Relaxed structures: V2TiSi2C5

Biaxial strain was applied to V2TiSi2C5 in the (0001) plane. Positive strain is tensile. Indices refer to the conventional cell of the ordered crystal (P3m1). The atoms and the rest of the lattice relaxed, so that the only stress is the imposed one.

V2TiSi2C5 (P3m1), relaxed in mBEEF (VASP):
{"group": "P3m1", "cell": {"a": 3.148, "c": 13.162}, "sites": [["C", "1a", 0, 0, 0.3575], ["C", "1b", "1/3", "2/3", 0.5633], ["C", "1b", "1/3", "2/3", 0.9481], ["C", "1c", "2/3", "1/3", 0.136], ["C", "1c", "2/3", "1/3", 0.7469], ["Si", "1c", "2/3", "1/3", 0.6003], ["Si", "1c", "2/3", "1/3", 0.9947], ["Ti", "1a", 0, 0, 0.1999], ["V", "1b", "1/3", "2/3", 0.4057], ["V", "1b", "1/3", "2/3", 0.7977]]}

V2TiSi2C5 (P3m1), -0.5% biaxial strain in the (0001) plane, relaxed in r2SCAN (VASP):
{"group": "P3m1", "cell": {"a": 3.135, "c": 13.222}, "sites": [["C", "1a", 0, 0, 0.3582], ["C", "1b", "1/3", "2/3", 0.5628], ["C", "1b", "1/3", "2/3", 0.9474], ["C", "1c", "2/3", "1/3", 0.1349], ["C", "1c", "2/3", "1/3", 0.7476], ["Si", "1c", "2/3", "1/3", 0.6008], ["Si", "1c", "2/3", "1/3", 0.9943], ["Ti", "1a", 0, 0, 0.1996], ["V", "1b", "1/3", "2/3", 0.4059], ["V", "1b", "1/3", "2/3", 0.7985]]}

V2TiSi2C5 (P3m1), -0.5% biaxial strain in the (0001) plane, relaxed in PBEsol (VASP):
{"group": "P3m1", "cell": {"a": 3.123, "c": 13.165}, "sites": [["C", "1a", 0, 0, 0.3585], ["C", "1b", "1/3", "2/3", 0.562], ["C", "1b", "1/3", "2/3", 0.9468], ["C", "1c", "2/3", "1/3", 0.1357], ["C", "1c", "2/3", "1/3", 0.7478], ["Si", "1c", "2/3", "1/3", 0.6003], ["Si", "1c", "2/3", "1/3", 0.9941], ["Ti", "1a", 0, 0, 0.2005], ["V", "1b", "1/3", "2/3", 0.406], ["V", "1b", "1/3", "2/3", 0.7984]]}

V2TiSi2C5 (P3m1), -0.5% biaxial strain in the (0001) plane, relaxed in mBEEF (VASP):
{"group": "P3m1", "cell": {"a": 3.132, "c": 13.207}, "sites": [["C", "1a", 0, 0, 0.3574], ["C", "1b", "1/3", "2/3", 0.5633], ["C", "1b", "1/3", "2/3", 0.9479], ["C", "1c", "2/3", "1/3", 0.1355], ["C", "1c", "2/3", "1/3", 0.7464], ["Si", "1c", "2/3", "1/3", 0.6004], ["Si", "1c", "2/3", "1/3", 0.9945], ["Ti", "1a", 0, 0, 0.2], ["V", "1b", "1/3", "2/3", 0.4068], ["V", "1b", "1/3", "2/3", 0.7979]]}

V2TiSi2C5 (P3m1), +0.5% biaxial strain in the (0001) plane, relaxed in r2SCAN (VASP):
{"group": "P3m1", "cell": {"a": 3.166, "c": 13.131}, "sites": [["C", "1a", 0, 0, 0.3591], ["C", "1b", "1/3", "2/3", 0.5633], ["C", "1b", "1/3", "2/3", 0.947], ["C", "1c", "2/3", "1/3", 0.1355], ["C", "1c", "2/3", "1/3", 0.7483], ["Si", "1c", "2/3", "1/3", 0.6008], ["Si", "1c", "2/3", "1/3", 0.994], ["Ti", "1a", 0, 0, 0.1994], ["V", "1b", "1/3", "2/3", 0.4052], ["V", "1b", "1/3", "2/3", 0.7974]]}

V2TiSi2C5 (P3m1), +0.5% biaxial strain in the (0001) plane, relaxed in PBEsol (VASP):
{"group": "P3m1", "cell": {"a": 3.154, "c": 13.065}, "sites": [["C", "1a", 0, 0, 0.3594], ["C", "1b", "1/3", "2/3", 0.5626], ["C", "1b", "1/3", "2/3", 0.9464], ["C", "1c", "2/3", "1/3", 0.1363], ["C", "1c", "2/3", "1/3", 0.7486], ["Si", "1c", "2/3", "1/3", 0.6001], ["Si", "1c", "2/3", "1/3", 0.9937], ["Ti", "1a", 0, 0, 0.2003], ["V", "1b", "1/3", "2/3", 0.4053], ["V", "1b", "1/3", "2/3", 0.7972]]}

V2TiSi2C5 (P3m1), +0.5% biaxial strain in the (0001) plane, relaxed in mBEEF (VASP):
{"group": "P3m1", "cell": {"a": 3.163, "c": 13.112}, "sites": [["C", "1a", 0, 0, 0.3576], ["C", "1b", "1/3", "2/3", 0.5632], ["C", "1b", "1/3", "2/3", 0.9484], ["C", "1c", "2/3", "1/3", 0.1363], ["C", "1c", "2/3", "1/3", 0.7475], ["Si", "1c", "2/3", "1/3", 0.6003], ["Si", "1c", "2/3", "1/3", 0.9948], ["Ti", "1a", 0, 0, 0.1995], ["V", "1b", "1/3", "2/3", 0.4046], ["V", "1b", "1/3", "2/3", 0.7978]]}

V2TiSi2C5 (P3m1), +1% biaxial strain in the (0001) plane, relaxed in r2SCAN (VASP):
{"group": "P3m1", "cell": {"a": 3.182, "c": 13.087}, "sites": [["C", "1a", 0, 0, 0.3596], ["C", "1b", "1/3", "2/3", 0.5635], ["C", "1b", "1/3", "2/3", 0.9468], ["C", "1c", "2/3", "1/3", 0.1358], ["C", "1c", "2/3", "1/3", 0.7487], ["Si", "1c", "2/3", "1/3", 0.6008], ["Si", "1c", "2/3", "1/3", 0.9938], ["Ti", "1a", 0, 0, 0.1993], ["V", "1b", "1/3", "2/3", 0.4049], ["V", "1b", "1/3", "2/3", 0.7968]]}

V2TiSi2C5 (P3m1), +1% biaxial strain in the (0001) plane, relaxed in PBEsol (VASP):
{"group": "P3m1", "cell": {"a": 3.17, "c": 13.014}, "sites": [["C", "1a", 0, 0, 0.3599], ["C", "1b", "1/3", "2/3", 0.563], ["C", "1b", "1/3", "2/3", 0.9462], ["C", "1c", "2/3", "1/3", 0.1366], ["C", "1c", "2/3", "1/3", 0.7491], ["Si", "1c", "2/3", "1/3", 0.6001], ["Si", "1c", "2/3", "1/3", 0.9935], ["Ti", "1a", 0, 0, 0.2002], ["V", "1b", "1/3", "2/3", 0.405], ["V", "1b", "1/3", "2/3", 0.7965]]}

V2TiSi2C5 (P3m1), +1% biaxial strain in the (0001) plane, relaxed in mBEEF (VASP):
{"group": "P3m1", "cell": {"a": 3.179, "c": 13.068}, "sites": [["C", "1a", 0, 0, 0.3578], ["C", "1b", "1/3", "2/3", 0.5634], ["C", "1b", "1/3", "2/3", 0.9483], ["C", "1c", "2/3", "1/3", 0.1364], ["C", "1c", "2/3", "1/3", 0.748], ["Si", "1c", "2/3", "1/3", 0.6004], ["Si", "1c", "2/3", "1/3", 0.9946], ["Ti", "1a", 0, 0, 0.1991], ["V", "1b", "1/3", "2/3", 0.4043], ["V", "1b", "1/3", "2/3", 0.7976]]}

V2TiSi2C5 (P3m1), +1% biaxial strain in the (0001) plane, other dimensions held, relaxed in r2SCAN (VASP):
{"group": "P3m1", "cell": {"a": 3.182, "c": 13.177}, "sites": [["C", "1a", 0, 0, 0.3592], ["C", "1b", "1/3", "2/3", 0.5632], ["C", "1b", "1/3", "2/3", 0.947], ["C", "1c", "2/3", "1/3", 0.1356], ["C", "1c", "2/3", "1/3", 0.7485], ["Si", "1c", "2/3", "1/3", 0.6009], ["Si", "1c", "2/3", "1/3", 0.9941], ["Ti", "1a", 0, 0, 0.1992], ["V", "1b", "1/3", "2/3", 0.4049], ["V", "1b", "1/3", "2/3", 0.7974]]}

V2TiSi2C5 (P3m1), +1% biaxial strain in the (0001) plane, other dimensions held, relaxed in PBEsol (VASP):
{"group": "P3m1", "cell": {"a": 3.17, "c": 13.115}, "sites": [["C", "1a", 0, 0, 0.3595], ["C", "1b", "1/3", "2/3", 0.5626], ["C", "1b", "1/3", "2/3", 0.9464], ["C", "1c", "2/3", "1/3", 0.1364], ["C", "1c", "2/3", "1/3", 0.7489], ["Si", "1c", "2/3", "1/3", 0.6002], ["Si", "1c", "2/3", "1/3", 0.9938], ["Ti", "1a", 0, 0, 0.2001], ["V", "1b", "1/3", "2/3", 0.4051], ["V", "1b", "1/3", "2/3", 0.7971]]}

V2TiSi2C5 (P3m1), +1% biaxial strain in the (0001) plane, other dimensions held, relaxed in mBEEF (VASP):
{"group": "P3m1", "cell": {"a": 3.179, "c": 13.166}, "sites": [["C", "1a", 0, 0, 0.3576], ["C", "1b", "1/3", "2/3", 0.5632], ["C", "1b", "1/3", "2/3", 0.9483], ["C", "1c", "2/3", "1/3", 0.1362], ["C", "1c", "2/3", "1/3", 0.7476], ["Si", "1c", "2/3", "1/3", 0.6005], ["Si", "1c", "2/3", "1/3", 0.9947], ["Ti", "1a", 0, 0, 0.1992], ["V", "1b", "1/3", "2/3", 0.4048], ["V", "1b", "1/3", "2/3", 0.7978]]}
